Relaxed structures: LiHfRhGe

In LiHfRhGe, every Hf atom was replaced by Ti or Zr. Each began in the structure of LiHfRhGe, and the atoms and the lattice relaxed within its symmetry.

LiHfRhGe (F-43m), relaxed in LDA (VASP):
{"group": "F-43m", "cell": {"a": 6.112}, "sites": [["Ge", "4d", 0.25, 0.25, 0.75], ["Hf", "4c", 0.25, 0.25, 0.25], ["Li", "4a", 0, 0, 0], ["Rh", "4b", 0, 0, 0.5]]}

LiHfRhGe (F-43m), relaxed in vdW-DF-C09 (SIESTA):
{"group": "F-43m", "cell": {"a": 6.184}, "sites": [["Ge", "4d", 0.25, 0.25, 0.75], ["Hf", "4c", 0.25, 0.25, 0.25], ["Li", "4a", 0, 0, 0], ["Rh", "4b", 0, 0, 0.5]]}

LiTiRhGe (F-43m), relaxed in PBEsol (Quantum ESPRESSO):
{"group": "F-43m", "cell": {"a": 5.98}, "sites": [["Ge", "4d", 0.25, 0.25, 0.75], ["Li", "4a", 0, 0, 0], ["Rh", "4b", 0, 0, 0.5], ["Ti", "4c", 0.25, 0.25, 0.25]]}

LiTiRhGe (F-43m), relaxed in LDA (VASP):
{"group": "F-43m", "cell": {"a": 5.941}, "sites": [["Ge", "4d", 0.25, 0.25, 0.75], ["Li", "4a", 0, 0, 0], ["Rh", "4b", 0, 0, 0.5], ["Ti", "4c", 0.25, 0.25, 0.25]]}

LiTiRhGe (F-43m), relaxed in HSE06 (VASP):
{"group": "F-43m", "cell": {"a": 5.992}, "sites": [["Ge", "4d", 0.25, 0.25, 0.75], ["Li", "4a", 0, 0, 0], ["Rh", "4b", 0, 0, 0.5], ["Ti", "4c", 0.25, 0.25, 0.25]]}

LiZrRhGe (F-43m), relaxed in PBEsol (Quantum ESPRESSO):
{"group": "F-43m", "cell": {"a": 6.182}, "sites": [["Ge", "4d", 0.25, 0.25, 0.75], ["Li", "4a", 0, 0, 0], ["Rh", "4b", 0, 0, 0.5], ["Zr", "4c", 0.25, 0.25, 0.25]]}

LiZrRhGe (F-43m), relaxed in LDA (VASP):
{"group": "F-43m", "cell": {"a": 6.147}, "sites": [["Ge", "4d", 0.25, 0.25, 0.75], ["Li", "4a", 0, 0, 0], ["Rh", "4b", 0, 0, 0.5], ["Zr", "4c", 0.25, 0.25, 0.25]]}

LiZrRhGe (F-43m), relaxed in HSE06 (VASP):
{"group": "F-43m", "cell": {"a": 6.202}, "sites": [["Ge", "4d", 0.25, 0.25, 0.75], ["Li", "4a", 0, 0, 0], ["Rh", "4b", 0, 0, 0.5], ["Zr", "4c", 0.25, 0.25, 0.25]]}

LiZrRhGe (F-43m), relaxed in vdW-DF-C09 (SIESTA):
{"group": "F-43m", "cell": {"a": 6.213}, "sites": [["Ge", "4d", 0.25, 0.25, 0.75], ["Li", "4a", 0, 0, 0], ["Rh", "4b", 0, 0, 0.5], ["Zr", "4c", 0.25, 0.25, 0.25]]}

LiTiRhGe (F-43m), held on the lattice of LiHfRhGe, relaxed in PBEsol (Quantum ESPRESSO):
{"group": "F-43m", "cell": {"a": 6.166}, "sites": [["Ge", "4d", 0.25, 0.25, 0.75], ["Li", "4a", 0, 0, 0], ["Rh", "4b", 0, 0, 0.5], ["Ti", "4c", 0.25, 0.25, 0.25]]}

LiTiRhGe (F-43m), held on the lattice of LiHfRhGe, relaxed in LDA (VASP):
{"group": "F-43m", "cell": {"a": 6.112}, "sites": [["Ge", "4d", 0.25, 0.25, 0.75], ["Li", "4a", 0, 0, 0], ["Rh", "4b", 0, 0, 0.5], ["Ti", "4c", 0.25, 0.25, 0.25]]}

LiTiRhGe (F-43m), held on the lattice of LiHfRhGe, relaxed in r2SCAN (GPAW):
{"group": "F-43m", "cell": {"a": 6.202}, "sites": [["Ge", "4d", 0.25, 0.25, 0.75], ["Li", "4a", 0, 0, 0], ["Rh", "4b", 0, 0, 0.5], ["Ti", "4c", 0.25, 0.25, 0.25]]}

LiTiRhGe (F-43m), held on the lattice of LiHfRhGe, relaxed in HSE06 (VASP):
{"group": "F-43m", "cell": {"a": 6.166}, "sites": [["Ge", "4d", 0.25, 0.25, 0.75], ["Li", "4a", 0, 0, 0], ["Rh", "4b", 0, 0, 0.5], ["Ti", "4c", 0.25, 0.25, 0.25]]}
